Relaxed structures: Ge3SSeTe

A uniaxial stress strained Ge3SSeTe along [001]. Positive strain is tensile. Indices refer to the conventional cell of the ordered crystal (Cm). The atoms and the rest of the lattice relaxed, so that the only stress is the imposed one.

Ge3SSeTe (Cm), +0.8% uniaxial strain along [001], relaxed in PBE (Quantum ESPRESSO):
{"group": "Cm", "cell": {"a": 17.655, "b": 3.999, "c": 4.312, "beta": 98.43}, "sites": [["Ge", "2a", 0.003, 0, 0.0378], ["Ge", "2a", 0.1638, 0.5, 0.7125], ["Ge", "2a", 0.3446, 0, 0.3212], ["S", "2a", 0.487, 0, 0.3916], ["Se", "2a", 0.1555, 0, 0.116], ["Te", "2a", 0.3251, 0.5, 0.7739]]}

Ge3SSeTe (Cm), +1.6% uniaxial strain along [001], relaxed in PBE (Quantum ESPRESSO):
{"group": "Cm", "cell": {"a": 17.639, "b": 3.988, "c": 4.346, "beta": 98.24}, "sites": [["Ge", "2a", 0.1558, 0.5, 0.6773], ["Ge", "2a", 0.336, 0, 0.2849], ["Ge", "2a", 0.4971, 0.5, 0.9618], ["S", "2a", 0.0133, 0.5, 0.611], ["Se", "2a", 0.3441, 0.5, 0.8848], ["Te", "2a", 0.1746, 0, 0.2272]]}

Ge3SSeTe (Cm), +2.4% uniaxial strain along [001], relaxed in PBE (Quantum ESPRESSO):
{"group": "Cm", "cell": {"a": 17.625, "b": 3.978, "c": 4.38, "beta": 98.04}, "sites": [["Ge", "2a", 0.1563, 0.5, 0.676], ["Ge", "2a", 0.3358, 0, 0.2823], ["Ge", "2a", 0.4972, 0.5, 0.9615], ["S", "2a", 0.0136, 0.5, 0.6138], ["Se", "2a", 0.3438, 0.5, 0.8852], ["Te", "2a", 0.1744, 0, 0.2282]]}

Ge3SSeTe (Cm), +2.4% uniaxial strain along [001], other dimensions held, relaxed in PBE (Quantum ESPRESSO):
{"group": "Cm", "cell": {"a": 17.684, "b": 4.011, "c": 4.38, "beta": 98.85}, "sites": [["Ge", "2a", 0.1558, 0.5, 0.6749], ["Ge", "2a", 0.3363, 0, 0.2854], ["Ge", "2a", 0.4975, 0.5, 0.9573], ["S", "2a", 0.013, 0.5, 0.6098], ["Se", "2a", 0.344, 0.5, 0.8905], ["Te", "2a", 0.1744, 0, 0.2291]]}
